YNiZn4 (F-43m)

This crystal was derived from YRhZn4 (F-43m) by replacing Rh by Ni.

Structure relaxed by r2SCAN in the program VASP. Relaxed separately: PBEsol (VASP) and the machine-learned potential MACE-MPA-0.

Computing times, on virtual CPUs of a shared AMD EPYC server
Method | k-points | One run
r2SCAN (VASP) | 10×10×10 | 4.2 min on 2 CPUs
PBEsol (VASP) | 10×10×10 | 2.1 min on 1 CPU
r2SCAN+rVV10 (VASP) | 10×10×10 | 3.6 min on 8 CPUs
MACE-MPA-0 | n/a | under 1 s on 1 CPU
One run is the wall time to compute the 6-atom cell from scratch, at fixed geometry with those k-points, plus any analysis of its bands, orbitals and charges, which differs between methods.

A machine-learned potential finds that this structure, once disturbed, distorts and gains at least 13 meV per atom. The properties listed below are for a state with no moment on Ni. Optical values are for the mean permittivity over polarisations, from direct transitions, broadened by 0.1 eV or more, and lack excitons, local fields and phonons. They have a k-mesh of their own (16×16×16), which can leave them a few per cent off. Free electrons have Gaussian fillings of 0.2 eV here, and an assumed damping of 0.1 eV. In tests on known metals, the reflectance of orange or red light was typically 5 points off, but up to 30 in coloured ones such as copper and gold. In tests on known crystals, the index and extinction at 193 nm were typically 0.1 off, and at times 0.6. The density of states is a broadened average over interpolated bands, and can be 20% or more from the value at the Fermi level itself.

Property | Method and value
Formation energy (eV/atom) | r2SCAN gives −0.202, PBEsol gives −0.200, MACE-MPA-0 gives −0.190
Volume per atom (Å³) | r2SCAN gives 15.67, PBEsol gives 15.35, MACE-MPA-0 gives 15.83
Reflectance at 589 nm (%) | r2SCAN gives 63.2, PBEsol gives 62.1
Refractive index at 589 nm | r2SCAN gives 3.30, PBEsol gives 3.22
Extinction coefficient at 193 nm | r2SCAN gives 1.69, PBEsol gives 1.77
Density of states at E_F (states/eV per atom) | r2SCAN gives 0.63, PBEsol gives 0.66

It has no band gap in r2SCAN.

At 0 K, MACE-MPA-0 finds it unstable, with imaginary vibration at the zone centre (down to 86i cm⁻¹).

The crystal is cubic (F-43m). Its primitive cell in POSCAR format:
YNiZn4
1.0
0 3.609 3.609
3.609 0 3.609
3.609 3.609 0
Zn Y Ni
4 1 1
Direct
0.3761 0.8717 0.3761
0.3761 0.3761 0.8717
0.3761 0.3761 0.3761
0.8717 0.3761 0.3761
0 0 0
0.75 0.75 0.75